Relaxed structures: K3Ca2SbO6

Shear strain was applied to K3Ca2SbO6 between [001] and [010]. The strain is the decrease of the right angle between them, in hundredths of a radian. Indices refer to the conventional cell of the ordered crystal (Fddd). Only the atoms relaxed in the strained cells.

K3Ca2SbO6 (Fddd), +1.12% shear strain between [001] and [010], relaxed in PBEsol (VASP):
{"group": "C2/c", "cell": {"a": 9.823, "b": 7.193, "c": 11.132, "beta": 115.54}, "sites": [["Ca", "8f", 0.1692, 0.3752, 0.0886], ["K", "4e", 0, 0.1246, 0.25], ["K", "8f", 0.1589, 0.1245, 0.567], ["O", "8f", 0.0605, 0.4291, 0.3968], ["O", "8f", 0.0861, 0.1792, 0.8971], ["O", "8f", 0.2095, 0.375, 0.7492], ["Sb", "4e", 0, 0.3749, 0.75]]}

K3Ca2SbO6 (Fddd), +2.25% shear strain between [001] and [010], relaxed in PBEsol (VASP):
{"group": "C2/c", "cell": {"a": 9.823, "b": 7.193, "c": 11.082, "beta": 115.01}, "sites": [["Ca", "8f", 0.169, 0.3754, 0.0886], ["K", "4e", 0, 0.1242, 0.25], ["K", "8f", 0.1593, 0.1239, 0.567], ["O", "8f", 0.0602, 0.4291, 0.3967], ["O", "8f", 0.086, 0.1792, 0.8972], ["O", "8f", 0.209, 0.3751, 0.7483], ["Sb", "4e", 0, 0.3747, 0.75]]}

K3Ca2SbO6 (Fddd), +3.38% shear strain between [001] and [010], relaxed in PBEsol (VASP):
{"group": "C2/c", "cell": {"a": 9.824, "b": 7.193, "c": 11.033, "beta": 114.49}, "sites": [["Ca", "8f", 0.1689, 0.3756, 0.0886], ["K", "4e", 0, 0.1238, 0.25], ["K", "8f", 0.1597, 0.1234, 0.5669], ["O", "8f", 0.0599, 0.4291, 0.3965], ["O", "8f", 0.0858, 0.1792, 0.8974], ["O", "8f", 0.2086, 0.3751, 0.7474], ["Sb", "4e", 0, 0.3746, 0.75]]}
